Monoclinic Ga7Ge5 from first principles

Ga7Ge5 was modelled from Sn7Ge5 (Cm; itself made from Sn by substitution) by replacing Sn by Ga.

VASP relaxed the cell in r2SCAN, with PBE PAW potentials (Ga_d, Ge_d), a 500 eV cutoff, Gaussian smearing of 0.1 eV. A copy was also relaxed with PBEsol (GPAW).

Computing times, on virtual CPUs of a shared Intel Xeon server
Method | k-points | One run
r2SCAN (VASP) | 8×8×2 | not given
r2SCAN (GPAW) | 8×8×2 | 3.1 min on 8 CPUs
PBEsol (GPAW) | 8×8×2 | 3.9 min on 2 CPUs
r2SCAN+rVV10 (VASP) | 8×8×2 | not given
One run is the wall time to compute the 12-atom cell from scratch, at fixed geometry with those k-points, plus any analysis of its bands, orbitals and charges, which differs between methods.

The density of states is a broadened average over interpolated bands, and can be 20% or more from the value at the Fermi level itself.

The crystal is monoclinic (Cm). Its primitive cell in extended XYZ format, in Å:
12
Lattice="2.8099 -2.6369 -0.1026 2.8099 2.6369 -0.1026 -2.5944 0 14.9827" pbc="T T T"
Ge 0.419 0 14.552
Ge 1.619 0 2.056
Ge -1.178 0 7.198
Ge 1.668 0 7.061
Ge -1.082 0 12.197
Ga -2.419 0 14.671
Ga 4.439 0 2.009
Ga 0.247 0 4.653
Ga 3.065 0 4.54
Ga 3.134 0 9.5
Ga 0.324 0 9.594
Ga 1.755 0 12.024

Property | r2SCAN | PBEsol
Formation energy (eV/atom) | 0.213 | 0.075
Volume per atom (Å³) | 18.39 | 18.25
Density of states within 0.4 eV of E_F (states/eV per atom) | 0.42 | 0.43

It has no band gap in r2SCAN, and the states at the Fermi level are mainly Ga p and Ge p.

The machine-learned potential PET-OMAD-S relaxes the crystal into a higher symmetry, or very nearly so. In r2SCAN it is unstable against its elements.